Relaxed structures: Ge7Si3

In Ge7Si3, a fraction x of the Si atoms was replaced by Sn. Every composition used one cell of 10 atoms with 3 of these sites, and the atoms and the lattice relaxed.

Ge7Si3 (Imm2), relaxed in PBE (CP2K):
{"group": "Imm2", "cell": {"a": 4.013, "b": 20.042, "c": 5.67}, "sites": [["Ge", "2a", 0, 0, 0.99], ["Ge", "4d", 0, 0.099, 0.2574], ["Ge", "4d", 0, 0.2001, 0.0022], ["Ge", "4d", 0, 0.3034, 0.246], ["Si", "2b", 0, 0.5, 0.2437], ["Si", "4d", 0, 0.4034, 0.0025]]}

Ge7SnSi2 (Imm2), relaxed in PBE (CP2K):
{"group": "Imm2", "cell": {"a": 4.094, "b": 20.525, "c": 5.804}, "sites": [["Ge", "2a", 0, 0, 0.97], ["Ge", "4d", 0, 0.1033, 0.7423], ["Ge", "4d", 0, 0.1998, 0.0072], ["Ge", "4d", 0, 0.2994, 0.7571], ["Si", "4d", 0, 0.3943, 0.0071], ["Sn", "2b", 0, 0.5, 0.7528]]}

Ge7Sn2Si (Imm2), relaxed in PBE (CP2K):
{"group": "Imm2", "cell": {"a": 4.183, "b": 20.941, "c": 5.941}, "sites": [["Ge", "2a", 0, 0, 0.0106], ["Ge", "4d", 0, 0.099, 0.7717], ["Ge", "4d", 0, 0.2004, 0.9962], ["Ge", "4d", 0, 0.2944, 0.7354], ["Si", "2b", 0, 0.5, 0.7366], ["Sn", "4d", 0, 0.399, 0.998]]}

Ge7Sn3 (Imm2), relaxed in PBEsol (GPAW):
{"group": "Imm2", "cell": {"a": 4.2, "b": 20.95, "c": 5.943}, "sites": [["Ge", "2a", 0, 0, 0.9771], ["Ge", "4d", 0, 0.1024, 0.7697], ["Ge", "4d", 0, 0.2002, 0.0043], ["Ge", "4d", 0, 0.2908, 0.7359], ["Sn", "2b", 0, 0.5, 0.7389], ["Sn", "4d", 0, 0.3906, 0.0071]]}

Ge7Sn3 (Imm2), relaxed in PBE (CP2K):
{"group": "Imm2", "cell": {"a": 4.279, "b": 21.336, "c": 6.056}, "sites": [["Ge", "2a", 0, 0, 0.9767], ["Ge", "4d", 0, 0.1025, 0.7702], ["Ge", "4d", 0, 0.2003, 0.0038], ["Ge", "4d", 0, 0.291, 0.7361], ["Sn", "2b", 0, 0.5, 0.7382], ["Sn", "4d", 0, 0.3909, 0.0074]]}
